Relaxed structures: Ti3Al2

One point defect at a time was put into Ti3Al2: Ti vacancy (next to 6 Al and 8 Ti); C interstitial. The perfect cell has 35 atoms. Its lattice was held, and the atoms relaxed.

A neutral Ti vacancy (next to 6 Al and 8 Ti) in Ti3Al2 (R-3m), 35-atom cell, spin-polarized, relaxed in r2SCAN:
{"group": "R-3", "cell": {"a": 11.854, "c": 14.241}, "sites": [["Al", "6c", 0, 0, 0.403], ["Al", "18f", 0.0405, 0.2149, 0.0627], ["Al", "18f", 0.0539, 0.2385, 0.2551], ["Ti", "6c", 0, 0, 0.1969], ["Ti", "18f", 0.0332, 0.2324, 0.462], ["Ti", "18f", 0.0459, 0.2424, 0.8633], ["Ti", "18f", 0.0513, 0.2448, 0.665]]}

A neutral Ti vacancy (next to 6 Al and 8 Ti) in Ti3Al2 (R-3m), 35-atom cell, spin-polarized, relaxed in PBEsol:
{"group": "R-3", "cell": {"a": 11.803, "c": 13.993}, "sites": [["Al", "6c", 0, 0, 0.4017], ["Al", "18f", 0.0282, 0.1918, 0.0642], ["Al", "18f", 0.0712, 0.2475, 0.2563], ["Ti", "6c", 0, 0, 0.2012], ["Ti", "18f", 0.0054, 0.2211, 0.4558], ["Ti", "18f", 0.037, 0.2515, 0.8645], ["Ti", "18f", 0.0589, 0.2525, 0.666]]}

A neutral C interstitial in Ti3Al2 (R-3m), 35-atom cell, spin-polarized, relaxed in r2SCAN:
{"group": "P-1", "cell": {"a": 8.329, "b": 8.329, "c": 8.329, "alpha": 90.73, "beta": 90.73, "gamma": 90.73}, "sites": [["Al", "2i", 0.0414, 0.9751, 0.6925], ["Al", "2i", 0.0958, 0.5906, 0.5967], ["Al", "2i", 0.2233, 0.5471, 0.9619], ["Al", "2i", 0.2389, 0.1719, 0.8746], ["Al", "2i", 0.325, 0.1174, 0.2635], ["Al", "2i", 0.3777, 0.7397, 0.1681], ["Al", "2i", 0.4763, 0.7013, 0.5554], ["C", "1c", 0, 0.5, 0], ["Ti", "1d", 0.5, 0, 0], ["Ti", "2i", 0.0211, 0.6475, 0.2106], ["Ti", "2i", 0.0668, 0.3005, 0.1331], ["Ti", "2i", 0.1309, 0.9203, 0.0541], ["Ti", "2i", 0.1555, 0.229, 0.5179], ["Ti", "2i", 0.2136, 0.8538, 0.4309], ["Ti", "2i", 0.2765, 0.4841, 0.3473], ["Ti", "2i", 0.296, 0.8097, 0.7971], ["Ti", "2i", 0.3688, 0.4275, 0.6987], ["Ti", "2i", 0.4161, 0.0572, 0.6294], ["Ti", "2i", 0.4489, 0.364, 0.0911]]}

A neutral C interstitial in Ti3Al2 (R-3m), 35-atom cell, spin-polarized, relaxed in PBEsol:
{"group": "P-1", "cell": {"a": 8.258, "b": 8.258, "c": 8.258, "alpha": 91.23, "beta": 91.23, "gamma": 91.23}, "sites": [["Al", "2i", 0.0399, 0.7741, 0.4543], ["Al", "2i", 0.1264, 0.7606, 0.8262], ["Al", "2i", 0.1694, 0.3766, 0.7409], ["Al", "2i", 0.2653, 0.3231, 0.117], ["Al", "2i", 0.3049, 0.9611, 0.0228], ["Al", "2i", 0.4023, 0.9031, 0.4119], ["Al", "2i", 0.4427, 0.5258, 0.2968], ["C", "1b", 0, 0, 0.5], ["Ti", "1c", 0, 0.5, 0], ["Ti", "2i", 0.0529, 0.1333, 0.9227], ["Ti", "2i", 0.0914, 0.4498, 0.3609], ["Ti", "2i", 0.1336, 0.0671, 0.3001], ["Ti", "2i", 0.2051, 0.7076, 0.1888], ["Ti", "2i", 0.2084, 0.0218, 0.647], ["Ti", "2i", 0.3031, 0.6299, 0.5738], ["Ti", "2i", 0.3496, 0.2805, 0.4854], ["Ti", "2i", 0.3689, 0.5821, 0.9415], ["Ti", "2i", 0.4345, 0.2119, 0.8559], ["Ti", "2i", 0.482, 0.8492, 0.7715]]}
